Relaxed structures: GeSe

A uniaxial stress strained a sheet of GeSe along a shortest lattice vector. Positive strain is tensile. The atoms and the rest of the lattice relaxed, so that the only stress is the imposed one.

A sheet of GeSe, +1.2% uniaxial strain along a shortest lattice vector, relaxed in PBEsol (GPAW):
4
Lattice="0 -4.0119 0 3.9912 0 0 0 0 15.7108" pbc="T T F"
Se 2.993 -2.149 6.53
Ge 0.998 -0.355 6.689
Ge 2.993 -2.361 9.021
Se 0.998 -0.143 9.181

A sheet of GeSe, +4.8% uniaxial strain along a shortest lattice vector, relaxed in PBEsol (GPAW):
4
Lattice="0 -3.9314 0 4.1332 0 0 0 0 15.7108" pbc="T T F"
Se 3.1 -2.118 6.532
Ge 1.033 -0.335 6.695
Ge 3.1 -2.301 9.015
Se 1.033 -0.153 9.179

A sheet of GeSe, +4.8% uniaxial strain along a shortest lattice vector, other dimensions held, relaxed in PBEsol (GPAW):
4
Lattice="0 -4.0451 0 4.1332 0 0 0 0 15.7108" pbc="T T F"
Se 3.1 -2.141 6.549
Ge 1.033 -0.383 6.685
Ge 3.1 -2.406 9.026
Se 1.033 -0.119 9.162
